Computed properties of PbCd2S3 (Cc)

PbCd2S3 was derived from PbCd2Te3 (Imm2; itself made from CdTe by substitution) by replacing Te by S, then rearranging the Cd and Pb atoms into a pattern of space group Cc.

Method
The geometry is from PBEsol (GPAW, 550 eV cutoff) under symmetry constraints. Single-point runs followed with the hybrid HSE06 (VASP). Values from the machine-learned potential MACE-MPA-0 follow a separate relaxation.

Computing times, on virtual CPUs of a shared server
Method | k-points | One run
PBEsol (GPAW) | 4×4×4 | 4.9 min on 2 CPUs
mBJ (VASP) | 4×4×4 | not given
HSE06 (VASP) | 2×2×2 | not given
MACE-MPA-0 | n/a | under 1 s on 1 CPU
One run is the wall time to compute the 12-atom cell from scratch, at fixed geometry with those k-points, plus any analysis of its bands, orbitals and charges, which differs between methods.

The HSE06 k-mesh misses a band edge, which was reached by a step of 0.17 eV along the PBEsol bands. Spin-orbit coupling is left out of the properties listed below, though the crystal holds Pb. The formation energy's elemental references include the S8 molecule.

Properties
Method | Band gap (eV) | Formation energy (eV/atom) | Volume per atom (Å³) | Bulk modulus (GPa)
PBEsol | 1.80 | −0.514 | 26.94 | n/a
HSE06 | 2.65 | n/a | n/a | n/a
MACE-MPA-0 | n/a | −0.524 | 28.92 | 34

In PBEsol the gap is indirect; the valence edge is mainly S p.

Stability
At 0 K, local-orbital PBE in the program CP2K finds no imaginary vibration at the zone centre. In PBEsol another ordering, of space group P1, lies 12 meV/atom lower.

Structure
The crystal is monoclinic (Cc). Its primitive cell in fractional coordinates:
a, b, c = 7.323, 6.925, 7.714 Å; α, β, γ = 80.6°, 118.34°, 110.12°
Cd 0.1607 0.5015 0.3372
Cd 0.3235 0.0015 0.6628
Cd 0.0178 0.0081 0.0142
Cd 0.5036 0.5081 0.9858
Pb 0.6575 0.9587 0.3205
Pb 0.8369 0.4587 0.6795
S 0.2674 0.8882 0.34
S 0.7742 0.375 0.2897
S 0.6249 0.8936 0.9532
S 0.1717 0.3936 0.0468
S 0.9844 0.875 0.7103
S 0.4274 0.3882 0.66